Relaxed structures: NaLi2Sb

In NaLi2Sb, every Na atom was replaced by K, Rb or Cs. Each began in the structure of NaLi2Sb, and the atoms and the lattice relaxed within its symmetry.

NaLi2Sb (Fm-3m), relaxed in HSE12 (VASP):
{"group": "Fm-3m", "cell": {"a": 6.784}, "sites": [["Li", "8c", 0.25, 0.25, 0.25], ["Na", "4a", 0, 0, 0], ["Sb", "4b", 0, 0, 0.5]]}

KLi2Sb (Fm-3m), relaxed in PBEsol (VASP):
{"group": "Fm-3m", "cell": {"a": 7.128}, "sites": [["K", "4a", 0, 0, 0], ["Li", "8c", 0.25, 0.25, 0.25], ["Sb", "4b", 0, 0, 0.5]]}

KLi2Sb (Fm-3m), relaxed in LDA (Quantum ESPRESSO):
{"group": "Fm-3m", "cell": {"a": 6.977}, "sites": [["K", "4a", 0, 0, 0], ["Li", "8c", 0.25, 0.25, 0.25], ["Sb", "4b", 0, 0, 0.5]]}

KLi2Sb (Fm-3m), relaxed in HSE06 (VASP):
{"group": "Fm-3m", "cell": {"a": 7.185}, "sites": [["K", "4a", 0, 0, 0], ["Li", "8c", 0.25, 0.25, 0.25], ["Sb", "4b", 0, 0, 0.5]]}

KLi2Sb (Fm-3m), relaxed in HSE12 (VASP):
{"group": "Fm-3m", "cell": {"a": 7.173}, "sites": [["K", "4a", 0, 0, 0], ["Li", "8c", 0.25, 0.25, 0.25], ["Sb", "4b", 0, 0, 0.5]]}

RbLi2Sb (Fm-3m), unstable to distortion according to a learned potential, relaxed in PBEsol (VASP):
{"group": "Fm-3m", "cell": {"a": 7.323}, "sites": [["Li", "8c", 0.25, 0.25, 0.25], ["Rb", "4a", 0, 0, 0], ["Sb", "4b", 0, 0, 0.5]]}

RbLi2Sb (Fm-3m), unstable to distortion according to a learned potential, relaxed in LDA (Quantum ESPRESSO):
{"group": "Fm-3m", "cell": {"a": 7.19}, "sites": [["Li", "8c", 0.25, 0.25, 0.25], ["Rb", "4a", 0, 0, 0], ["Sb", "4b", 0, 0, 0.5]]}

RbLi2Sb (Fm-3m), unstable to distortion according to a learned potential, relaxed in HSE06 (VASP):
{"group": "Fm-3m", "cell": {"a": 7.39}, "sites": [["Li", "8c", 0.25, 0.25, 0.25], ["Rb", "4a", 0, 0, 0], ["Sb", "4b", 0, 0, 0.5]]}

RbLi2Sb (Fm-3m), unstable to distortion according to a learned potential, relaxed in HSE12 (VASP):
{"group": "Fm-3m", "cell": {"a": 7.378}, "sites": [["Li", "8c", 0.25, 0.25, 0.25], ["Rb", "4a", 0, 0, 0], ["Sb", "4b", 0, 0, 0.5]]}

CsLi2Sb (Fm-3m), unstable to distortion according to a learned potential, relaxed in PBEsol (VASP):
{"group": "Fm-3m", "cell": {"a": 7.567}, "sites": [["Cs", "4a", 0, 0, 0], ["Li", "8c", 0.25, 0.25, 0.25], ["Sb", "4b", 0, 0, 0.5]]}

CsLi2Sb (Fm-3m), unstable to distortion according to a learned potential, relaxed in LDA (Quantum ESPRESSO):
{"group": "Fm-3m", "cell": {"a": 7.443}, "sites": [["Cs", "4a", 0, 0, 0], ["Li", "8c", 0.25, 0.25, 0.25], ["Sb", "4b", 0, 0, 0.5]]}

CsLi2Sb (Fm-3m), unstable to distortion according to a learned potential, relaxed in HSE06 (VASP):
{"group": "Fm-3m", "cell": {"a": 7.649}, "sites": [["Cs", "4a", 0, 0, 0], ["Li", "8c", 0.25, 0.25, 0.25], ["Sb", "4b", 0, 0, 0.5]]}

CsLi2Sb (Fm-3m), unstable to distortion according to a learned potential, relaxed in HSE12 (VASP):
{"group": "Fm-3m", "cell": {"a": 7.637}, "sites": [["Cs", "4a", 0, 0, 0], ["Li", "8c", 0.25, 0.25, 0.25], ["Sb", "4b", 0, 0, 0.5]]}
